Pb4Cd3TeS2Se4 (Cm)

This crystal was modelled from Pb4Sn3S3Se4 (Cm; itself made from PbSe by substitution) by replacing Sn by Cd, then replacing 33.3% of the S by Te in an ordered pattern.

Structure relaxed by PBEsol in the program VASP. Also run on that structure: the hybrid HSE06 (VASP). Relaxed separately: the machine-learned potential SevenNet-l3i5.

Computing times, on virtual CPUs of a shared Intel Xeon server
Method | k-points | One run
PBEsol (VASP) | 5×5×3 | 4 min on 4 CPUs
r2SCAN (VASP) | 5×5×3 | 3.9 min on 12 CPUs
MS-B86bl (VASP) | 5×5×3 | 6 min on 4 CPUs
M08-SO (VASP) | 3×3×2 | 11 min on 16 CPUs
HSE06 (VASP) | 3×3×2 | 8.5 min on 16 CPUs
SevenNet-l3i5 | n/a | under 1 s on 1 CPU
One run is the wall time to compute the 14-atom cell from scratch, at fixed geometry with those k-points, plus any analysis of its bands, orbitals and charges, which differs between methods.

Spin-orbit coupling is left out of the properties listed below, though the crystal holds Pb and Te. The formation energy's elemental references include the S8 molecule.

data_Pb4Cd3TeS2Se4
_symmetry_space_group_name_H-M 'Cm'
_symmetry_Int_Tables_number 8
_cell_length_a 13.17
_cell_length_b 5.924
_cell_length_c 9.6
_cell_angle_alpha 90
_cell_angle_beta 100.18
_cell_angle_gamma 90
loop_
_atom_site_label
_atom_site_fract_x
_atom_site_fract_y
_atom_site_fract_z
Te1 0.4835 0 0.9909
S1 0.9316 0 0.2954
S2 0.355 0 0.5683
Se1 0.6446 0 0.423
Se2 0.0923 0 0.6892
Se3 0.7994 0 0.8629
Se4 0.1932 0 0.1606
Cd1 0.9884 0 0.0438
Cd2 0.2878 0 0.8163
Cd3 0.145 0 0.4257
Pb1 0.4222 0 0.2979
Pb2 0.8596 0 0.5755
Pb3 0.722 0 0.146
Pb4 0.5755 0 0.7045

Method | Band gap (eV) | Formation energy (eV/atom) | Volume per atom (Å³) | Harmonic-mean electron mass (m_e)
PBEsol | 0.44 | −0.465 | 26.33 | 0.406
HSE06 | 1.00 | n/a | n/a | n/a
SevenNet-l3i5 | n/a | −0.497 | 27.98 | n/a

In PBEsol the gap is indirect; the valence edge is mainly Se p and Pb s. M08-SO typically makes a semiconductor's gap 1.7 eV too wide. The hybrid M08-SO in the program VASP disagrees on the band gap, giving 3.07 eV.

At 0 K, SevenNet-l3i5 finds it unstable, with imaginary vibration at the zone centre (down to 39i cm⁻¹).